Monoclinic Hf2CoNiPt2Si4 from first principles

Hf2CoNiPt2Si4 was built from Hf2CoNi3Si4 (Cm; itself made from HfNi2Si2 by substitution) by replacing 66.7% of the Ni by Pt in an ordered pattern.

We optimised the atoms and lattice with plane-wave PBEsol, keeping the symmetry. For comparison we relaxed it with the machine-learned potential PET-OMat-S.

Computing times, on virtual CPUs of a shared Intel Xeon (Granite Rapids) server
Method | k-points | One run
PBEsol | 10×10×5 | 2.7 min on 4 CPUs
r2SCAN | 10×10×5 | 6.1 min on 2 CPUs
PET-OMat-S | n/a | under 1 s on 1 CPU
One run is the wall time to compute the 10-atom cell from scratch, at fixed geometry with those k-points, plus any analysis of its bands, orbitals and charges, which differs between methods.

The density of states is a broadened average over interpolated bands, and can be 20% or more from the value at the Fermi level itself. The properties listed below are for a state with no moment on Co or Ni.

The crystal is monoclinic (Cm). Its primitive cell in extended XYZ format, in Å:
10
Lattice="5.3586 -1.8939 0.0439 5.3586 1.8939 0.0439 -2.7378 0 7.0584" pbc="T T T"
Si 4.371 0 5.747
Si 2.256 0 4.95
Si 5.71 0 2.212
Si 3.617 0 1.381
Co 0.27 0 6.185
Pt 6.34 0 4.478
Pt 7.681 0 0.947
Ni 1.669 0 2.679
Hf 7.948 0 7.135
Hf -1.334 0 3.547

At 0 K, PET-OMat-S finds no imaginary vibration in a supercell of 80 atoms. Its PBEsol energy of mixing from Hf2CoNi3Si4 and Hf2CoPt3Si4 in the Cm structure is −5 meV/atom.

Property | Method and value
Formation energy (eV/atom) | PBEsol gives −0.812, PET-OMat-S gives −0.766
Volume per atom (Å³) | PBEsol gives 14.37, PET-OMat-S gives 14.70
Bulk modulus (GPa) | PET-OMat-S gives 181
Density of states within 0.4 eV of E_F (states/eV per atom) | PBEsol gives 0.56

It has no band gap in PBEsol.